Relaxed structures from a DFT study of interstitial Au in Si2ON2 (Cmc21)

They can include metastable forms and reference structures, such as a clean host or a free molecule. Learned potentials proposed many of the starting structures, and made any amorphous part.

A periodic cell (AuN32O16Si32, charge +3), relaxed in r2SCAN:
81
Lattice="8.8846 -5.5009 0 -8.8846 -5.5009 0 0 -5.5009 -9.712" pbc="T T T"
O 0.069 -15.324 -9.466
O -0.019 -9.778 -9.455
O -4.475 -12.678 -9.39
O 4.362 -12.5 -9.441
Au -0.293 -13.187 -9.192
N 2.537 -14.496 -8.96
N -2.213 -14.267 -8.97
N 1.65 -11.866 -8.995
N -6.951 -11.762 -8.961
N -1.852 -11.666 -8.952
N 6.898 -11.626 -8.952
N 2.504 -9.04 -8.973
N -2.567 -8.888 -8.959
O 4.543 -9.401 -7.259
Si -6.024 -9.128 -7.264
Si 2.93 -9.115 -7.308
Si -2.914 -8.994 -7.266
Si 1.572 -6.386 -7.274
Si -1.564 -6.29 -7.267
Si 1.563 -11.851 -7.198
Si -1.601 -11.713 -7.155
Si 6.102 -9.011 -7.245
O -0.011 -6.697 -7.077
O -4.454 -9.4 -7.008
O -0.029 -12.029 -6.869
N 2.46 -13.122 -6.525
N -2.524 -12.99 -6.518
N -6.958 -10.368 -6.538
N 2.059 -10.366 -6.527
N -1.964 -10.204 -6.514
N 7.033 -10.242 -6.538
N 2.529 -7.62 -6.547
N -2.554 -7.479 -6.537
Si 1.594 -10.198 -4.858
Si 2.869 -7.453 -4.862
Si -2.897 -7.352 -4.854
Si 1.575 -4.705 -4.856
Si -1.555 -10.089 -4.838
Si -6.023 -7.459 -4.843
Si 5.993 -7.359 -4.827
Si -1.54 -4.605 -4.841
O 0.03 -9.811 -4.658
O -4.469 -7.067 -4.602
O 4.423 -7.071 -4.59
O 0.026 -4.313 -4.568
N 1.899 -11.731 -4.115
N -1.953 -11.612 -4.107
N -6.347 -8.989 -4.109
N 2.535 -8.973 -4.114
N -2.483 -8.854 -4.095
N 6.399 -8.87 -4.101
N 1.899 -6.238 -4.121
N -1.962 -6.112 -4.115
Si 1.546 -6.378 -2.456
Si -1.593 -6.27 -2.46
Si 2.877 -9.124 -2.449
Si -2.893 -9.036 -2.449
Si -7.33 -6.381 -2.444
Si 7.305 -6.301 -2.445
Si 2.873 -3.634 -2.435
Si -2.887 -3.527 -2.438
O 4.448 -9.391 -2.155
O -0.025 -12.142 -2.149
O -4.434 -9.416 -2.139
O -0.04 -6.665 -2.15
N 1.984 -10.384 -1.686
N -1.925 -10.262 -1.692
N -6.413 -7.631 -1.678
N 2.438 -7.633 -1.676
N -2.56 -7.494 -1.699
N 6.342 -7.509 -1.669
N 1.943 -4.886 -1.675
N -1.95 -4.768 -1.672
Si -2.948 -7.338 -0.066
Si 7.349 -4.718 -0.06
Si 2.848 -7.494 -0.029
Si -7.196 -4.764 -0.023
Si 1.513 -4.697 -0.035
Si -1.578 -4.538 -0.031
Si 2.825 -2.015 -0.014
Si -2.948 -1.865 -0.008

A periodic cell (AuN32O16Si32, charge +3, atomic moments summing to 1.6 μB), relaxed in r2SCAN:
81
Lattice="8.8846 -5.5009 0 -8.8846 -5.5009 0 0 -5.5009 -9.712" pbc="T T T"
Si -1.554 -10.168 -9.701
Si -7.331 -10.149 -9.701
O 4.46 -12.582 -9.475
O -0.019 -15.284 -9.429
O -4.436 -12.508 -9.444
Au 4.404 -10.262 -9.403
O 0.018 -9.8 -9.424
N -1.895 -11.696 -8.952
N 6.248 -8.971 -8.961
N 2.624 -8.942 -8.955
N 2.5 -14.424 -8.941
N -6.981 -11.675 -8.95
N 6.912 -11.66 -8.944
N 2.02 -11.634 -8.942
N -2.494 -8.942 -8.942
Si -1.531 -11.802 -7.273
Si 1.609 -11.799 -7.254
Si -6.002 -9.06 -7.264
Si -2.87 -9.073 -7.265
Si -1.586 -6.313 -7.257
Si 1.546 -6.284 -7.269
Si 2.87 -9.023 -7.193
Si 6.021 -9.041 -7.198
O 0.041 -12.13 -7.06
O -4.437 -9.399 -7.021
O -0.018 -6.626 -7.034
O 4.444 -9.288 -6.876
N -2.443 -13.039 -6.513
N 2.539 -13.034 -6.523
N -6.954 -10.279 -6.521
N -1.922 -10.299 -6.523
N 1.949 -10.283 -6.514
N 6.939 -10.301 -6.513
N -2.515 -7.549 -6.524
N 2.465 -7.517 -6.509
Si -1.556 -10.156 -4.851
Si 1.576 -10.14 -4.835
Si -5.999 -7.388 -4.845
Si -2.868 -7.403 -4.848
Si 2.877 -7.38 -4.839
Si 6.024 -7.394 -4.844
Si -1.567 -4.654 -4.837
Si 1.566 -4.639 -4.848
O 0.008 -9.843 -4.583
O -4.432 -7.102 -4.566
O 4.452 -7.074 -4.622
O -0.002 -4.343 -4.582
N -1.944 -11.659 -4.089
N 1.973 -11.646 -4.085
N -6.412 -8.89 -4.098
N -2.47 -8.91 -4.099
N 2.494 -8.893 -4.091
N 6.395 -8.911 -4.093
N -1.951 -6.163 -4.088
N 1.967 -6.138 -4.084
Si -2.854 -9.058 -2.441
Si 2.874 -9.064 -2.422
Si -7.307 -6.3 -2.418
Si -1.564 -6.315 -2.419
Si 1.574 -6.308 -2.426
Si 7.325 -6.321 -2.427
Si -2.866 -3.576 -2.422
Si 2.862 -3.541 -2.441
O 0.009 -12.126 -2.169
O -4.441 -9.394 -2.22
O 4.445 -9.378 -2.174
O 0.008 -6.625 -2.167
N -1.958 -10.311 -1.663
N 1.944 -10.294 -1.654
N -2.487 -7.562 -1.66
N 6.413 -7.567 -1.667
N -6.38 -7.545 -1.659
N 2.495 -7.55 -1.667
N -1.941 -4.811 -1.656
N 1.958 -4.791 -1.665
Si -2.882 -7.36 -0.008
Si 2.855 -7.446 -0.008
Si 7.33 -4.665 -0.007
Si 1.557 -4.647 -0.01
Si -2.822 -1.955 -0.005
Si 2.89 -1.836 -0.007

A periodic cell (AuN32O16Si32, charge +1), relaxed in r2SCAN:
81
Lattice="8.8846 -5.5009 0 -8.8846 -5.5009 0 0 -5.5009 -9.712" pbc="T T T"
Au 0.002 -13.01 -9.592
O 0.003 -15.339 -9.468
O -4.44 -12.573 -9.458
O 4.446 -12.573 -9.457
O 0.002 -9.817 -9.452
N -2.521 -14.451 -8.963
N 2.525 -14.45 -8.965
N -6.951 -11.701 -8.963
N -1.893 -11.708 -8.96
N 1.9 -11.707 -8.96
N 6.957 -11.702 -8.962
N -2.52 -8.947 -8.962
N 2.525 -8.948 -8.963
Si -6.01 -9.086 -7.279
Si -2.879 -9.074 -7.282
Si 2.883 -9.073 -7.282
Si 6.014 -9.087 -7.277
Si -1.566 -6.334 -7.282
Si 1.571 -6.333 -7.283
Si -1.574 -11.822 -7.239
Si 1.58 -11.821 -7.238
O -4.444 -9.415 -7.032
O 4.448 -9.415 -7.033
O 0.003 -6.668 -7.038
O 0.002 -12.11 -6.937
N -2.503 -13.072 -6.533
N 2.508 -13.072 -6.533
N -6.953 -10.315 -6.543
N -1.953 -10.309 -6.528
N 1.957 -10.308 -6.529
N 6.958 -10.316 -6.542
N -2.509 -7.564 -6.54
N 2.515 -7.563 -6.539
Si -1.57 -10.164 -4.854
Si 1.573 -10.164 -4.854
Si -6.015 -7.421 -4.853
Si -2.88 -7.421 -4.868
Si 2.886 -7.42 -4.867
Si 6.02 -7.423 -4.853
Si -1.568 -4.668 -4.866
Si 1.573 -4.667 -4.867
O 0.002 -9.832 -4.616
O -4.447 -7.093 -4.607
O 4.452 -7.094 -4.606
O 0.003 -4.352 -4.606
N -1.936 -11.681 -4.108
N 1.94 -11.681 -4.108
N -6.389 -8.931 -4.106
N -2.503 -8.929 -4.107
N 2.507 -8.928 -4.108
N 6.395 -8.932 -4.104
N -1.961 -6.175 -4.122
N 1.966 -6.174 -4.12
Si -1.59 -6.325 -2.462
Si 1.597 -6.326 -2.461
Si -2.881 -9.085 -2.442
Si 2.885 -9.085 -2.443
Si -7.313 -6.333 -2.437
Si 7.316 -6.334 -2.437
Si -2.864 -3.581 -2.436
Si 2.867 -3.579 -2.437
O 0.002 -6.677 -2.276
O 0.001 -12.149 -2.172
O -4.448 -9.41 -2.176
O 4.451 -9.413 -2.176
N -1.946 -10.321 -1.681
N 1.951 -10.32 -1.682
N -6.386 -7.573 -1.676
N -2.507 -7.567 -1.688
N 2.514 -7.566 -1.687
N 6.389 -7.574 -1.676
N -1.931 -4.825 -1.676
N 1.936 -4.824 -1.677
Si -2.887 -7.439 -0.015
Si 2.894 -7.437 -0.014
Si -7.275 -4.697 -0.011
Si 7.28 -4.697 -0.011
Si -1.566 -4.649 -0.011
Si 1.569 -4.649 -0.011
Si -2.869 -1.928 -0.007
Si 2.875 -1.928 -0.007

A periodic cell (AuN32O16Si32, charge -1), relaxed in r2SCAN:
81
Lattice="8.8846 -5.5009 0 -8.8846 -5.5009 0 0 -5.5009 -9.712" pbc="T T T"
Si -1.591 -10.18 -9.71
Si 1.582 -10.178 -9.709
O -0.005 -15.552 -9.611
O -4.443 -12.63 -9.514
O 4.435 -12.631 -9.515
O -0.004 -9.882 -9.478
N -2.496 -14.451 -8.993
N 2.484 -14.449 -8.992
N -6.896 -11.691 -8.96
N 6.888 -11.692 -8.96
N -2.492 -8.922 -8.969
N 2.483 -8.92 -8.968
N -2.027 -11.634 -8.937
N 2.019 -11.632 -8.936
Au -0.004 -13.535 -8.266
Si -6.045 -9.065 -7.295
Si -2.891 -9.1 -7.299
Si 2.881 -9.1 -7.298
Si 6.035 -9.067 -7.295
Si -1.59 -6.343 -7.297
Si 1.581 -6.341 -7.297
Si -1.443 -11.894 -7.245
Si 1.433 -11.893 -7.245
O -4.473 -9.39 -7.096
O 4.463 -9.392 -7.092
O -0.004 -6.661 -7.096
N -2.524 -13.071 -6.52
N 2.514 -13.069 -6.52
N -6.945 -10.33 -6.54
N -2.016 -10.332 -6.543
N 2.004 -10.331 -6.544
N 6.935 -10.332 -6.54
N -2.512 -7.577 -6.539
N 2.504 -7.575 -6.54
O -0.005 -11.678 -6.364
Si -1.547 -10.177 -4.905
Si 1.538 -10.175 -4.905
Si -6.014 -7.413 -4.864
Si -2.873 -7.436 -4.866
Si 2.865 -7.435 -4.866
Si 6.006 -7.414 -4.864
Si -1.579 -4.675 -4.871
Si 1.569 -4.673 -4.87
O -0.004 -9.742 -4.555
O -4.44 -7.103 -4.586
O 4.432 -7.103 -4.586
O -0.005 -4.354 -4.618
N -1.947 -11.678 -4.117
N 1.94 -11.676 -4.117
N -6.398 -8.932 -4.112
N -2.503 -8.942 -4.12
N 2.494 -8.94 -4.119
N 6.388 -8.934 -4.112
N -1.948 -6.185 -4.115
N 1.94 -6.184 -4.115
Si -2.883 -9.076 -2.458
Si 2.873 -9.075 -2.457
Si -7.313 -6.327 -2.46
Si 7.304 -6.328 -2.46
Si -1.577 -6.329 -2.442
Si 1.568 -6.327 -2.443
Si -2.862 -3.579 -2.443
Si 2.852 -3.578 -2.442
O -0.004 -12.127 -2.2
O -4.458 -9.384 -2.198
O 4.448 -9.383 -2.198
O -0.005 -6.648 -2.201
N -1.998 -10.338 -1.7
N 1.988 -10.337 -1.701
N -6.411 -7.574 -1.688
N -2.487 -7.575 -1.685
N 2.478 -7.573 -1.686
N 6.403 -7.576 -1.688
N -1.949 -4.822 -1.684
N 1.938 -4.821 -1.683
Si -2.861 -7.408 -0.008
Si 2.852 -7.406 -0.009
Si -7.27 -4.723 -0.045
Si 7.261 -4.723 -0.045
Si -2.88 -1.94 -0.021
Si 2.872 -1.939 -0.021

A periodic cell (AuN32O16Si32, charge -3), relaxed in r2SCAN:
81
Lattice="8.8846 -5.5009 0 -8.8846 -5.5009 0 0 -5.5009 -9.712" pbc="T T T"
Si -2.944 -12.916 -9.699
Si 2.913 -12.914 -9.704
Si -1.598 -10.239 -9.688
Si 1.567 -10.238 -9.692
Si 7.391 -10.107 -9.698
O -4.533 -12.562 -9.513
O 4.503 -12.564 -9.517
O -0.015 -9.908 -9.475
N -7.061 -11.682 -8.965
N 7.034 -11.686 -8.959
N -6.248 -8.974 -9.006
N 6.204 -8.978 -9.007
N -2.481 -8.942 -8.966
N 2.448 -8.938 -8.97
N -2.009 -11.704 -8.936
N 1.982 -11.702 -8.94
Au -0.029 -14.141 -8.019
Si -5.996 -9.072 -7.296
Si -2.825 -9.128 -7.288
Si 2.794 -9.121 -7.292
Si 5.966 -9.07 -7.295
Si -1.577 -6.314 -7.276
Si 1.542 -6.311 -7.281
Si -1.255 -11.966 -7.22
Si 1.229 -11.962 -7.224
O -4.413 -9.37 -7.029
O 4.379 -9.354 -7.027
O -0.017 -6.604 -6.912
N -1.89 -10.352 -6.563
N 1.861 -10.349 -6.568
N -2.481 -13.089 -6.53
N 2.458 -13.087 -6.538
N -6.813 -10.375 -6.496
N 6.769 -10.38 -6.49
N -2.467 -7.6 -6.538
N 2.435 -7.594 -6.542
O -0.011 -11.937 -5.98
Si -1.536 -10.215 -4.887
Si 1.507 -10.215 -4.893
Si -2.878 -7.474 -4.873
Si 2.851 -7.471 -4.878
Si -6.054 -7.436 -4.883
Si 6.029 -7.434 -4.876
Si -1.613 -4.715 -4.869
Si 1.579 -4.713 -4.871
O 4.433 -7.175 -4.651
O -0.016 -4.459 -4.694
O -4.46 -7.177 -4.648
O -0.013 -9.757 -4.487
N -2.027 -11.669 -4.081
N 2.002 -11.669 -4.09
N -2.51 -8.972 -4.11
N 2.484 -8.97 -4.117
N -6.478 -8.93 -4.098
N 6.452 -8.93 -4.092
N -1.99 -6.213 -4.089
N 1.962 -6.211 -4.093
Si -2.934 -9.116 -2.436
Si 2.913 -9.111 -2.447
Si -1.599 -6.379 -2.422
Si 1.568 -6.377 -2.425
Si -7.295 -6.29 -2.436
Si 7.276 -6.286 -2.425
Si -2.797 -3.579 -2.428
Si 2.775 -3.582 -2.432
O -0.009 -12.049 -2.287
O -4.532 -9.348 -2.251
O 4.508 -9.337 -2.25
O -0.015 -6.703 -2.221
N -6.507 -7.609 -1.661
N -2.543 -7.598 -1.672
N 2.513 -7.598 -1.677
N 6.49 -7.609 -1.656
N -1.939 -4.861 -1.671
N 1.908 -4.858 -1.676
N -2.181 -10.395 -1.624
N 2.171 -10.4 -1.639
O -0.003 -9.854 -0.701
Si -7.393 -4.615 -0.014
Si -2.804 -1.915 -0.001
Si 2.778 -1.915 -0.005

A periodic cell (AuN32O16Si32, charge -2, atomic moments summing to 0.5 μB), relaxed in r2SCAN:
81
Lattice="8.8846 -5.5009 0 -8.8846 -5.5009 0 0 -5.5009 -9.712" pbc="T T T"
Si -2.862 -12.925 -9.71
Si 2.834 -12.925 -9.711
Si -1.588 -10.219 -9.707
Si 1.56 -10.219 -9.706
O -0.014 -9.824 -9.556
O -4.455 -12.643 -9.516
O 4.428 -12.643 -9.516
N -2.538 -14.483 -8.991
N 2.512 -14.484 -8.991
N -6.916 -11.713 -8.957
N -1.982 -11.685 -8.95
N 1.955 -11.686 -8.95
N 6.889 -11.713 -8.957
N -2.507 -8.959 -8.966
N 2.48 -8.959 -8.966
Au -0.013 -13.73 -8.074
Si -6.04 -9.051 -7.284
Si -2.868 -9.131 -7.288
Si 2.84 -9.131 -7.287
Si 6.013 -9.049 -7.285
Si -1.606 -6.345 -7.291
Si 1.577 -6.345 -7.291
Si -1.265 -11.89 -7.215
Si 1.238 -11.891 -7.215
O -4.459 -9.389 -7.057
O 4.431 -9.386 -7.057
O -0.015 -6.629 -7.078
N -2.511 -13.047 -6.537
N 2.484 -13.048 -6.537
N -6.909 -10.35 -6.53
N -1.925 -10.327 -6.548
N 1.898 -10.329 -6.548
N 6.881 -10.349 -6.53
N -2.504 -7.595 -6.541
N 2.474 -7.595 -6.54
O -0.014 -11.892 -5.961
Si -1.525 -10.215 -4.891
Si 1.498 -10.216 -4.891
Si -2.877 -7.466 -4.871
Si 2.85 -7.467 -4.871
Si -6.032 -7.426 -4.885
Si 6.005 -7.426 -4.884
Si -1.595 -4.695 -4.873
Si 1.568 -4.695 -4.872
O -4.447 -7.151 -4.606
O 4.42 -7.152 -4.607
O -0.013 -4.408 -4.638
O -0.013 -9.746 -4.46
N -2.015 -11.679 -4.091
N 1.987 -11.68 -4.091
N -2.505 -8.967 -4.123
N 2.477 -8.967 -4.122
N -6.428 -8.94 -4.111
N 6.401 -8.94 -4.111
N -1.969 -6.204 -4.114
N 1.943 -6.205 -4.114
Si -2.9 -9.098 -2.464
Si 2.872 -9.098 -2.464
Si -7.311 -6.343 -2.456
Si 7.282 -6.342 -2.455
Si -1.592 -6.355 -2.442
Si 1.564 -6.355 -2.442
Si -2.856 -3.596 -2.445
Si 2.828 -3.596 -2.444
O -0.014 -12.122 -2.236
O -4.479 -9.392 -2.219
O 4.451 -9.392 -2.22
O -0.014 -6.673 -2.217
N -2.043 -10.366 -1.692
N 2.015 -10.367 -1.692
N -6.44 -7.604 -1.673
N -2.5 -7.602 -1.686
N 2.471 -7.603 -1.686
N 6.411 -7.604 -1.673
N -1.966 -4.851 -1.687
N 1.938 -4.852 -1.686
O -0.013 -10.078 -0.003
Si -7.272 -4.735 -0.045
Si 7.245 -4.735 -0.046
Si -2.886 -1.968 -0.009
Si 2.859 -1.969 -0.009

A periodic cell (AuN32O16Si32, atomic moments summing to 0.7 μB), relaxed in r2SCAN:
81
Lattice="8.8846 -5.5009 0 -8.8846 -5.5009 0 0 -5.5009 -9.712" pbc="T T T"
Si -7.29 -10.207 -9.702
Si -1.571 -10.162 -9.705
Si 1.576 -10.162 -9.705
Si 7.295 -10.207 -9.702
O -4.428 -12.619 -9.479
O 4.434 -12.618 -9.479
O 0.003 -15.59 -9.367
O 0.003 -9.84 -9.427
N -2.508 -14.449 -8.962
N 2.513 -14.449 -8.962
N -2.505 -8.934 -8.954
N 2.511 -8.934 -8.954
N -6.881 -11.698 -8.946
N 6.886 -11.697 -8.946
N -2.011 -11.644 -8.914
N 2.016 -11.644 -8.914
Si -1.582 -11.803 -7.252
Si 1.586 -11.803 -7.252
Si -6.022 -9.078 -7.283
Si -2.881 -9.072 -7.281
Si 2.886 -9.072 -7.28
Si 6.026 -9.078 -7.283
Si -1.573 -6.335 -7.29
Si 1.578 -6.335 -7.29
O 0.002 -6.675 -7.066
O 0.002 -12.066 -6.987
O -4.451 -9.392 -7.025
O 4.456 -9.393 -7.025
N -2.468 -13.076 -6.523
N 2.473 -13.076 -6.523
N -6.95 -10.318 -6.542
N -1.962 -10.301 -6.508
N 1.966 -10.301 -6.508
N 6.955 -10.317 -6.543
N -2.507 -7.565 -6.529
N 2.511 -7.565 -6.529
Si -6.045 -7.421 -4.851
Si -2.902 -7.418 -4.865
Si 2.907 -7.418 -4.865
Si 6.05 -7.421 -4.851
Si -1.575 -4.676 -4.869
Si 1.58 -4.676 -4.869
Si -1.569 -10.152 -4.844
Si 1.575 -10.152 -4.844
O 0.003 -9.815 -4.606
O -4.474 -7.112 -4.62
O 4.479 -7.111 -4.62
O 0.003 -4.396 -4.616
N -1.927 -11.67 -4.095
N 1.932 -11.67 -4.095
N -6.416 -8.923 -4.096
N -2.508 -8.921 -4.098
N 2.514 -8.921 -4.098
N 6.421 -8.923 -4.096
N -2.03 -6.152 -4.12
N 2.035 -6.152 -4.12
O 0.002 -6.658 -2.498
Si -1.59 -6.324 -2.475
Si 1.594 -6.324 -2.475
Si -2.885 -9.075 -2.431
Si 2.89 -9.076 -2.43
Si -7.313 -6.323 -2.422
Si 7.317 -6.323 -2.421
Si -2.849 -3.582 -2.43
Si 2.854 -3.582 -2.43
O 0.002 -12.149 -2.163
O -4.457 -9.421 -2.186
O 4.461 -9.42 -2.185
N -1.942 -10.308 -1.669
N 1.947 -10.309 -1.669
N -6.387 -7.57 -1.675
N 6.392 -7.571 -1.675
N -2.532 -7.547 -1.699
N 2.536 -7.547 -1.699
N -1.911 -4.823 -1.671
N 1.916 -4.823 -1.671
Au 0.002 -7.575 -0.064
Si -2.858 -7.429 -0.007
Si 2.863 -7.429 -0.007
Si -2.885 -1.933 -0.004
Si 2.89 -1.934 -0.005

A periodic cell (AuN32O16Si32, charge +2, atomic moments summing to 0.8 μB), relaxed in r2SCAN:
81
Lattice="8.8846 -5.5009 0 -8.8846 -5.5009 0 0 -5.5009 -9.712" pbc="T T T"
O 0.008 -15.369 -9.49
O 0.002 -9.789 -9.469
Au -0.017 -13.049 -9.425
O -4.428 -12.572 -9.439
O 4.429 -12.563 -9.444
N -2.431 -14.418 -8.967
N 2.454 -14.428 -8.967
N -6.936 -11.712 -8.96
N -1.817 -11.729 -8.974
N 1.812 -11.74 -8.977
N 6.94 -11.706 -8.959
N -2.54 -8.955 -8.968
N 2.541 -8.962 -8.969
Si -6.037 -9.086 -7.275
Si -2.901 -9.065 -7.285
Si 2.907 -9.071 -7.286
Si 6.046 -9.082 -7.274
Si -1.563 -6.341 -7.28
Si 1.57 -6.344 -7.281
Si -1.577 -11.802 -7.204
Si 1.58 -11.808 -7.207
O -4.469 -9.418 -7.074
O 4.479 -9.419 -7.087
O 0.003 -6.692 -7.051
O 0.001 -12.079 -6.904
N -2.502 -13.063 -6.534
N 2.504 -13.068 -6.535
N -6.974 -10.317 -6.545
N -1.976 -10.295 -6.528
N 1.984 -10.302 -6.529
N 6.984 -10.311 -6.545
N -2.523 -7.56 -6.542
N 2.529 -7.565 -6.543
Si -1.569 -10.154 -4.853
Si 1.575 -10.158 -4.854
Si -2.881 -7.414 -4.866
Si 2.886 -7.419 -4.867
Si -1.559 -4.663 -4.862
Si 1.568 -4.667 -4.862
Si -6.009 -7.42 -4.849
Si 6.014 -7.417 -4.848
O 0.004 -9.821 -4.638
O -4.446 -7.082 -4.603
O 4.45 -7.085 -4.602
O 0.005 -4.34 -4.585
N -1.929 -11.678 -4.116
N 1.932 -11.683 -4.117
N -6.375 -8.937 -4.112
N -2.504 -8.922 -4.107
N 2.51 -8.927 -4.108
N 6.385 -8.933 -4.111
N -1.948 -6.176 -4.123
N 1.952 -6.181 -4.123
Si -1.58 -6.32 -2.467
Si 1.583 -6.324 -2.467
Si -2.874 -9.089 -2.446
Si 2.878 -9.092 -2.446
Si -7.314 -6.346 -2.446
Si 7.32 -6.343 -2.446
Si -2.875 -3.578 -2.443
Si 2.88 -3.583 -2.443
O 0.002 -12.163 -2.17
O -4.438 -9.405 -2.161
O 4.444 -9.401 -2.163
O 0.001 -6.663 -2.216
N -1.946 -10.329 -1.689
N 1.955 -10.334 -1.689
N -6.376 -7.577 -1.68
N -2.483 -7.571 -1.682
N 2.482 -7.576 -1.681
N 6.381 -7.573 -1.679
N -1.943 -4.825 -1.681
N 1.946 -4.829 -1.681
Si -2.894 -7.434 -0.031
Si 2.895 -7.441 -0.03
Si -7.276 -4.733 -0.027
Si 7.292 -4.731 -0.029
Si -1.56 -4.618 -0.03
Si 1.562 -4.626 -0.03
Si -2.882 -1.929 -0.013
Si 2.882 -1.936 -0.013

A periodic cell (AuN32O16Si32, charge -5), relaxed in r2SCAN:
81
Lattice="8.8846 -5.5009 0 -8.8846 -5.5009 0 0 -5.5009 -9.712" pbc="T T T"
Si -2.876 -7.423 -9.691
Si 2.851 -7.422 -9.693
O -0.013 -9.809 -9.616
O -4.429 -12.647 -9.496
O 4.403 -12.647 -9.504
N -2.498 -14.502 -9.003
N 2.473 -14.501 -9.006
N -6.966 -11.705 -8.967
N -1.893 -11.735 -8.986
N 1.872 -11.734 -8.995
N 6.937 -11.707 -8.962
N -2.522 -8.979 -8.972
N 2.494 -8.977 -8.975
Au -0.013 -14.178 -7.571
Si -1.184 -11.863 -7.289
Si 1.166 -11.865 -7.305
Si -6.085 -9.052 -7.32
Si -2.865 -9.139 -7.286
Si 2.836 -9.14 -7.288
Si 6.058 -9.052 -7.317
Si -1.6 -6.348 -7.318
Si 1.572 -6.347 -7.322
O -4.476 -9.317 -7.069
O 4.447 -9.32 -7.073
O -0.014 -6.605 -6.993
N -1.914 -10.349 -6.573
N 1.883 -10.349 -6.575
N -2.432 -13.038 -6.532
N 2.407 -13.035 -6.538
N -6.832 -10.396 -6.497
N 6.804 -10.396 -6.494
N -2.467 -7.623 -6.54
N 2.439 -7.622 -6.544
O -0.024 -11.552 -5.48
Si -1.356 -10.339 -4.923
Si 1.324 -10.338 -4.926
Si -2.856 -7.548 -4.871
Si 2.828 -7.549 -4.874
Si -6.048 -7.439 -4.886
Si 6.021 -7.441 -4.882
Si -1.614 -4.743 -4.862
Si 1.588 -4.742 -4.864
O -4.444 -7.231 -4.672
O 4.416 -7.234 -4.673
O -0.013 -4.503 -4.622
O -0.015 -9.522 -4.351
N -6.439 -8.96 -4.101
N -2.482 -9.042 -4.146
N 2.452 -9.043 -4.15
N 6.414 -8.962 -4.096
N -2.009 -6.241 -4.102
N 1.982 -6.241 -4.105
N -2.091 -11.688 -4.032
N 2.055 -11.69 -4.038
Si -2.818 -9.168 -2.469
Si 2.791 -9.169 -2.473
Si -7.305 -6.356 -2.415
Si -1.61 -6.376 -2.439
Si 1.583 -6.375 -2.442
Si 7.275 -6.356 -2.412
Si -2.905 -3.607 -2.435
Si 2.878 -3.605 -2.438
O -0.015 -12.236 -2.285
O -0.013 -6.551 -2.264
O -4.431 -9.429 -2.247
O 4.403 -9.431 -2.248
N 1.925 -10.388 -1.652
N -6.405 -7.625 -1.658
N -2.506 -7.627 -1.705
N 2.48 -7.627 -1.71
N 6.379 -7.628 -1.654
N -2.02 -4.873 -1.682
N 1.991 -4.871 -1.687
N -1.954 -10.388 -1.648
O -0.013 -8.896 -0.672
Si 1.157 -10.032 -0.05
Si -1.184 -10.033 -0.047
Si -2.831 -7.478 -0.005
Si 2.808 -7.48 -0.011
Si -1.594 -4.724 -0.01
Si 1.568 -4.721 -0.015

A periodic cell (AuN32O16Si32, charge -4, atomic moments summing to 0.4 μB), relaxed in r2SCAN:
81
Lattice="8.8846 -5.5009 0 -8.8846 -5.5009 0 0 -5.5009 -9.712" pbc="T T T"
Si -2.893 -12.921 -9.702
Si -1.581 -10.227 -9.699
Si -7.415 -10.122 -9.709
Si 7.402 -10.114 -9.683
Si -2.834 -7.429 -9.708
O -0.007 -9.8 -9.58
O -4.491 -12.552 -9.52
O 4.471 -12.555 -9.526
N 2.624 -14.477 -9.015
N -7.045 -11.704 -8.976
N -1.908 -11.726 -8.961
N 1.906 -11.727 -9.006
N 7.016 -11.701 -8.963
N -2.515 -8.961 -8.968
N 2.497 -8.965 -8.982
N 6.242 -8.967 -8.992
Au -0.01 -14.317 -7.84
Si 1.155 -11.879 -7.332
Si -2.857 -9.113 -7.279
Si 2.822 -9.126 -7.288
Si -6.052 -9.034 -7.296
Si 6.02 -9.027 -7.278
Si -1.578 -6.312 -7.279
Si 1.544 -6.318 -7.291
Si -1.138 -11.852 -7.236
O -4.457 -9.294 -7.026
O 4.422 -9.303 -7.024
O -0.016 -6.628 -6.922
N -1.921 -10.326 -6.576
N 1.873 -10.348 -6.594
N 2.435 -7.6 -6.56
N -2.394 -13.045 -6.52
N 2.377 -13.042 -6.544
N -6.798 -10.388 -6.495
N 6.772 -10.379 -6.481
N -2.475 -7.587 -6.546
O -0.088 -11.614 -5.572
Si -1.401 -10.327 -4.927
Si 1.361 -10.321 -4.944
Si -2.872 -7.521 -4.871
Si 2.84 -7.531 -4.888
Si -6.068 -7.427 -4.897
Si 6.039 -7.428 -4.878
Si -1.614 -4.729 -4.859
Si 1.591 -4.734 -4.872
O -4.463 -7.202 -4.681
O 4.428 -7.223 -4.691
O -0.01 -4.496 -4.675
O -0.015 -9.577 -4.374
N 2.471 -9.031 -4.154
N 2.022 -11.682 -4.058
N -2.497 -9.016 -4.133
N -6.469 -8.94 -4.112
N 6.454 -8.936 -4.091
N -2.004 -6.228 -4.092
N 1.976 -6.237 -4.108
N -2.104 -11.663 -4.024
Si -2.902 -9.136 -2.47
Si 2.881 -9.145 -2.491
Si 2.802 -3.589 -2.451
Si -1.601 -6.387 -2.429
Si 1.577 -6.39 -2.446
Si -7.299 -6.306 -2.425
Si 7.253 -6.298 -2.407
Si -2.821 -3.593 -2.433
O -0.022 -12.053 -2.268
O 4.484 -9.354 -2.265
O -4.507 -9.344 -2.258
O -0.011 -6.673 -2.229
N -6.494 -7.626 -1.659
N -2.518 -7.62 -1.677
N 2.501 -7.626 -1.702
N -1.967 -4.874 -1.674
N 1.944 -4.872 -1.7
N -2.172 -10.401 -1.599
N 2.146 -10.411 -1.627
N 6.467 -7.628 -1.644
O -0.008 -9.783 -0.679
Si 2.885 -7.433 -0.02
Si 1.562 -4.719 -0.016
Si 2.817 -1.928 -0.008
